Monoclinic Sr2GaSiAs from first principles

Sr2GaSiAs was built from Sr2GaGeN (P21/m) by replacing Ge by Si, then replacing N by As.

We optimised the atoms and lattice with plane-wave r2SCAN in VASP, keeping the symmetry. We then ran the hybrid HSE06 (VASP) on the result. For comparison we relaxed it with PBEsol (VASP) and the machine-learned potential PET-OMat-S.

Computing times, on virtual CPUs of a shared AMD EPYC server
Method | k-points | One run
r2SCAN (VASP) | 4×6×3 | not given
PBEsol (VASP) | 4×6×3 | not given
MS2 (GPAW) | 4×6×3 | 24 min on 8 CPUs
HSEsol (VASP) | 2×3×2 | not given
HSE06 (VASP) | 3×4×2 | not given
PET-OMat-S | n/a | under 1 s on 1 CPU
One run is the wall time to compute the 10-atom cell from scratch, at fixed geometry with those k-points, plus any analysis of its bands, orbitals and charges, which differs between methods. Semilocal runs correct the energies, forces and stresses of HSE06 (VASP) for a coarse k-mesh, and a single run's time leaves them out.

The HSE06 k-mesh is coarse, which can put its gap about 0.1 eV off.

The crystal is monoclinic, P21/m (No. 11), with a = 7.609 Å, b = 4.242 Å, c = 9.523 Å, β = 107.8°. Its sites are As 2e (0.178, 1/4, 0.178); Ga 2e (0.507, 1/4, 0.266); Si 2e (0.315, 1/4, 0.700); Sr 2e (0.183, 3/4, 0.406), 2e (0.767, 1/4, 0.037).

At 0 K, PET-OMat-S finds no imaginary vibration in a supercell of 80 atoms.

Property | r2SCAN | HSE06 | PBEsol | PET-OMat-S
Band gap (eV) | 0.07 | 0.37 | 0.00 | n/a
Formation energy (eV/atom) | −0.758 | n/a | −0.620 | −0.609
Volume per atom (Å³) | 29.26 | n/a | 28.15 | 29.63
Bulk modulus (GPa) | n/a | n/a | n/a | 34